Relaxed structures: HfC

In HfC, every C atom was replaced by B or N. Each began in the structure of HfC, and the atoms and the lattice relaxed within its symmetry.

HfB (Fm-3m), relaxed in optB88-vdW (VASP):
{"group": "Fm-3m", "cell": {"a": 4.836}, "sites": [["B", "4b", 0, 0, 0.5], ["Hf", "4a", 0, 0, 0]]}

HfN (Fm-3m), relaxed in optB88-vdW (VASP):
{"group": "Fm-3m", "cell": {"a": 4.533}, "sites": [["Hf", "4a", 0, 0, 0], ["N", "4b", 0, 0, 0.5]]}

HfB (Fm-3m), held on the lattice of HfC, relaxed in r2SCAN (VASP):
{"group": "Fm-3m", "cell": {"a": 4.634}, "sites": [["B", "4b", 0, 0, 0.5], ["Hf", "4a", 0, 0, 0]]}

HfB (Fm-3m), held on the lattice of HfC, relaxed in optB88-vdW (VASP):
{"group": "Fm-3m", "cell": {"a": 4.648}, "sites": [["B", "4b", 0, 0, 0.5], ["Hf", "4a", 0, 0, 0]]}
